Relaxed structures: CaCuBi

Films of CaCuBi with (10-10) faces were cut to different thicknesses. Each has the bulk's composition, and bare surfaces. The in-plane lattice was held at the bulk's, and all atoms relaxed.

The (10-10) surface of CaCuBi (P63mc), 4.0 Å film, relaxed in PBEsol:
6
Lattice="4.5914 0 0 0 7.5399 0 0 0 15.6504" pbc="T T F"
Bi 0 5.162 6.436
Cu 0 2.663 7.029
Ca 2.295 0.046 7.212
Ca 2.295 3.816 8.438
Cu 0 6.433 8.622
Bi 0 1.392 9.215

The (10-10) surface of CaCuBi (P63mc), 4.0 Å film, relaxed in r2SCAN:
6
Lattice="4.5543 0 0 0 8.2856 0 0 0 15.6504" pbc="T T F"
Bi 0 5.676 6.689
Cu 0 3.079 6.946
Ca 2.277 8.18 7.19
Ca 2.277 4.037 8.46
Cu 0 7.222 8.704
Bi 0 1.534 8.961

The (10-10) surface of CaCuBi (P63mc), 8.0 Å film, relaxed in PBEsol:
12
Lattice="4.5914 0 0 0 7.5399 0 0 0 19.6259" pbc="T T F"
Bi 0 5.465 6.399
Cu 0 2.91 6.731
Ca 2.295 7.333 7.653
Ca 2.295 3.85 8.012
Bi 0 1.578 8.973
Cu 0 5.916 9.088
Cu 2.295 2.146 10.538
Bi 2.295 5.348 10.653
Ca 0 0.081 11.614
Ca 0 3.563 11.973
Cu 2.295 6.68 12.895
Bi 2.295 1.695 13.227

The (10-10) surface of CaCuBi (P63mc), 8.0 Å film, relaxed in r2SCAN:
12
Lattice="4.5543 0 0 0 8.2856 0 0 0 19.6259" pbc="T T F"
Bi 0 6.05 6.583
Cu 0 3.503 6.742
Ca 2.277 7.896 7.876
Ca 2.277 4.3 8.212
Bi 0 1.837 8.736
Cu 0 6.14 9.302
Cu 2.277 1.998 10.324
Bi 2.277 5.98 10.89
Ca 0 0.157 11.414
Ca 0 3.753 11.75
Cu 2.277 7.646 12.884
Bi 2.277 1.907 13.043

The (10-10) surface of CaCuBi (P63mc), 11.9 Å film, relaxed in PBEsol:
18
Lattice="4.5914 0 0 0 7.5399 0 0 0 23.6013" pbc="T T F"
Bi 4.591 5.483 6.452
Cu 0 2.963 6.855
Ca 2.295 7.451 7.404
Ca 2.295 3.943 8.237
Bi 4.591 1.516 9.011
Cu 4.591 6.142 9.091
Cu 2.295 1.339 10.44
Bi 2.295 6.03 10.62
Ca 4.591 3.825 11.408
Ca 0 0.055 12.194
Bi 2.295 2.26 12.982
Cu 2.296 5.109 13.161
Cu 4.591 2.372 14.511
Bi 0 5.286 14.59
Ca 2.295 0.173 15.364
Ca 2.295 3.681 16.198
Cu 4.591 6.733 16.746
Bi 4.591 1.713 17.15

The (10-10) surface of CaCuBi (P63mc), 11.9 Å film, relaxed in r2SCAN:
18
Lattice="4.5543 0 0 0 8.2856 0 0 0 23.6013" pbc="T T F"
Bi 4.554 6.041 6.515
Cu 4.554 3.492 6.852
Ca 2.277 7.983 7.744
Ca 2.277 4.363 8.232
Bi 0 1.832 8.888
Cu 0 6.35 9.206
Cu 2.276 1.985 10.28
Bi 2.277 6.321 10.694
Ca 4.554 4.152 11.702
Ca 4.554 0.009 11.899
Bi 2.277 2.178 12.907
Cu 2.277 6.128 13.322
Cu 4.554 2.208 14.396
Bi 4.554 5.975 14.714
Ca 2.277 0.22 15.37
Ca 2.276 3.84 15.857
Cu 4.554 7.635 16.749
Bi 4.554 1.898 17.087

The (10-10) surface of CaCuBi (P63mc), 15.9 Å film, relaxed in PBEsol:
24
Lattice="4.5914 0 0 0 7.5399 0 0 0 27.5768" pbc="T T F"
Bi 4.591 5.46 6.399
Cu 4.591 2.92 6.826
Ca 2.295 7.368 7.558
Ca 2.295 3.914 8.076
Bi 4.591 1.518 9.042
Cu 4.591 6.067 9.079
Cu 2.295 2.036 10.462
Bi 2.295 5.619 10.58
Ca 4.591 3.719 11.662
Ca 4.591 7.533 11.821
Bi 2.295 1.684 13.149
Cu 2.295 6.266 13.214
Cu 4.591 2.496 14.363
Bi 4.591 5.454 14.427
Ca 2.295 3.763 15.756
Ca 2.295 7.489 15.915
Bi 4.591 1.849 16.997
Cu 4.591 5.806 17.114
Cu 2.295 2.297 18.498
Bi 2.295 5.288 18.535
Ca 4.591 0.144 19.501
Ca 4.591 3.598 20.019
Cu 2.295 6.69 20.751
Bi 2.295 1.69 21.178

The (10-10) surface of CaCuBi (P63mc), 15.9 Å film, relaxed in r2SCAN:
24
Lattice="4.5543 0 0 0 8.2856 0 0 0 27.5768" pbc="T T F"
Bi 4.554 6.046 6.497
Cu 4.554 3.499 6.873
Ca 2.276 7.997 7.753
Ca 2.276 4.373 8.227
Bi 4.554 1.861 8.937
Cu 4.554 6.362 9.183
Cu 2.276 2.028 10.355
Bi 2.276 6.324 10.656
Ca 4.554 4.178 11.769
Ca 4.554 0.048 11.854
Bi 2.276 2.106 13.015
Cu 2.276 6.346 13.26
Cu 4.554 2.203 14.317
Bi 4.554 6.249 14.562
Ca 2.276 4.191 15.722
Ca 2.276 0.035 15.807
Bi 4.554 2.182 16.921
Cu 4.554 6.171 17.222
Cu 2.276 2.219 18.394
Bi 2.276 6.004 18.64
Ca 4.554 0.23 19.349
Ca 4.554 3.854 19.824
Cu 2.276 7.642 20.704
Bi 2.276 1.903 21.08
